Sc2AuAl (P4/mmm)

This crystal was derived from Sc2CuAl (P4/mmm) by replacing Cu by Au.

We optimised the atoms and lattice with plane-wave r2SCAN in our DFT code, keeping the symmetry. For comparison we relaxed it with the hybrid HSE06 (our DFT code).

Computing times, on virtual CPUs of a shared AMD EPYC server
Method | k-points | One run
r2SCAN (our DFT code) | 11×11×5 | 29 s on 1 CPU
r2SCAN (VASP) | 11×11×5 | not given
LAK (VASP) | 11×11×5 | not given
HSE06 (our DFT code) | 9×9×4 | 45 s on 2 CPUs
One run is the wall time to compute the 4-atom cell from scratch, at fixed geometry with those k-points, plus any analysis of its bands, orbitals and charges, which differs between methods.

A machine-learned potential finds that this structure, once disturbed, distorts and gains at least 10 meV per atom. The plasma energy is the unscreened one, from the bands' slopes on the Fermi surface, which was sampled on a fine grid of its own, and not on the k-mesh. It is not the plasmon's energy, which is shifted by transitions between bands. Among metals that have been measured, Drude fits to optical data mostly come within 10% of such values for simple and noble metals. They are up to about 40% lower for transition metals and their compounds, and lower still for strongly correlated ones. The mean over directions is a root mean square. Spin-orbit coupling can matter with Au: in tests on metals with 5d elements, it lowered the plasma energy by 5% typically and 17% at most. The product ρλ of resistivity and mean free path follows from the Fermi surface alone, which was sampled on a fine grid of its own, and not on the k-mesh. It assumes one mean free path λ for all electrons, and gives neither ρ nor λ by itself. The smaller it is, the less resistivity a thin film's or wire's surfaces add. As a guide to real films it is rough: among metals that have been measured, fits to resistivity against thickness match it for some, and are larger for most, at times tenfold. The mean over directions is a harmonic one, and can be far from the value in any one direction: here the values in the basal plane and along c differ by a factor of up to 1.6. Spin-orbit coupling can matter with Au: in tests on W and Pt, it raised ρλ by 10 to 25%. HSE06 tends to make a metal's bands too wide and its moments too large, so a GGA is often nearer to measurement.

Property | r2SCAN | HSE06
Formation energy (eV/atom) | −0.672 | −0.664
Volume per atom (Å³) | 19.55 | 19.68
Drude plasma energy (mean over directions), in eV | 4.26 | n/a
Resistivity times mean free path, ρλ (mean over directions), in 10⁻¹⁶ Ω m² | 14.7 | n/a

It has no band gap in r2SCAN, and the states at the Fermi level are mainly Sc d. It has none in HSE06 either.

At 0 K, r2SCAN finds no imaginary vibration at the zone centre, though the machine-learned potential PET-OMat-S finds it unstable, with imaginary vibration in a supercell of 64 atoms (down to 36i cm⁻¹).

The crystal is tetragonal, P4/mmm (No. 123), with a = 3.314 Å, c = 7.122 Å. Its sites are Al 1d (1/2, 1/2, 1/2); Sc 2g (0, 0, 0.242); Au 1c (1/2, 1/2, 0).